Crystal record: Nd2Ni5Pb (Cmcm)

The starting structure is that of La2Zn5Pb (Cmcm), with La replaced by Nd, and Zn replaced by Ni.

VASP relaxed the atoms and the lattice in PBE, with PBE PAW potentials (Ni_pv, Nd_3, Pb_d), a 520 eV cutoff, Gaussian smearing of 0.1 eV and 7×7×3 k-points along the computed cell's own vectors. The spins are collinear and spin–orbit coupling is left out, so no moment has an orbital part. An atom's moment is the part within a sphere round it, so the atoms' moments needn't add up to the cell's.

Computing times, on virtual CPUs of a shared Intel Xeon server
Method | k-points | Work | Runs | Total CPU time
PBE (VASP) | 7×7×3 | 1 cell of 16 atoms, relaxed | 6 | 8 h
A total includes any relaxation, mostly from another method's geometry, and further runs for band edges, spin states, other properties or references, whose cells and meshes can differ.

The 4f electrons of Nd are frozen in the core, as in Nd³⁺, so no computed moment includes theirs. By Hund's rules the free ion has 3.27 μB, from spin and orbit together, and a crystal's field can lower that. The PBE formation energy is against the pure elements, each relaxed by the same method, and has no fitted corrections. In a test on known compounds, such values lay typically 0.05 eV per atom from measured enthalpies, and over 0.18 in one case of ten. It doesn't show whether the crystal is stable against other compounds.

The crystal is orthorhombic (Cmcm). Its 16-atom cell in fractional coordinates:
a, b, c = 8.029, 8.029, 8.957 Å; α, β, γ = 90°, 90°, 149.97°
Ni 0.8294 0.1706 0.3812
Ni 0.1706 0.8294 0.6188
Ni 0.8294 0.1706 0.1188
Ni 0.1706 0.8294 0.8812
Ni 0.6688 0.3312 0.4866
Ni 0.3312 0.6688 0.5134
Ni 0.6688 0.3312 0.0134
Ni 0.3312 0.6688 0.9866
Ni 0.3938 0.6062 0.25
Ni 0.6062 0.3938 0.75
Nd 0.2169 0.7831 0.25
Nd 0.7831 0.2169 0.75
Nd 0 0 0.5
Nd 0 0 0
Pb 0.5622 0.4378 0.25
Pb 0.4378 0.5622 0.75

Spin moments in μB, without the 4f electrons of Nd, in the same order of atoms:
PBE: 0.00 0.00 0.00 0.00 0.00 0.00 0.00 0.00 0.00 0.00 0.00 0.00 0.00 0.00 0.00 0.00

Property | Method and value
Net spin moment of the 16-atom cell, without the 4f electrons of Nd | PBE gives 0.01 μB
Formation energy | PBE gives −0.185 eV/atom
Volume | PBE gives 18.06 Å³ per atom

In PBE the state given has no atom with a moment of 0.1 μB or more, and no gap or one of under 0.1 eV. Its spins started with sizes of 1.5 μB on Ni. The crystal was first relaxed from a start with parallel spins, and two other patterns of signs were then tried at that geometry. Both ended with much the same moments as the first. An order that wasn't tried may lie lower. The relaxation kept the symmetry of the atoms and their starting spins. Any distortions of under 0.02 Å were then averaged out.